Relaxed structures: InBP2

In InBP2, every In atom was replaced by Al, Ga or Sb. Each began in the structure of InBP2, and the atoms and the lattice relaxed within its symmetry.

SbBP2 (P-4m2), unstable to distortion according to a learned potential, relaxed in PBEsol (VASP):
{"group": "P-4m2", "cell": {"a": 3.096, "c": 7.368}, "sites": [["B", "1c", 0.5, 0.5, 0.5], ["P", "2g", 0, 0.5, 0.6548], ["Sb", "1a", 0, 0, 0]]}

GaBP2 (P-4m2), held on the lattice of InBP2, relaxed in PBE (GPAW):
{"group": "P-4m2", "cell": {"a": 3.593, "c": 5.592}, "sites": [["B", "1c", 0.5, 0.5, 0.5], ["Ga", "1a", 0, 0, 0], ["P", "2g", 0, 0.5, 0.7074]]}
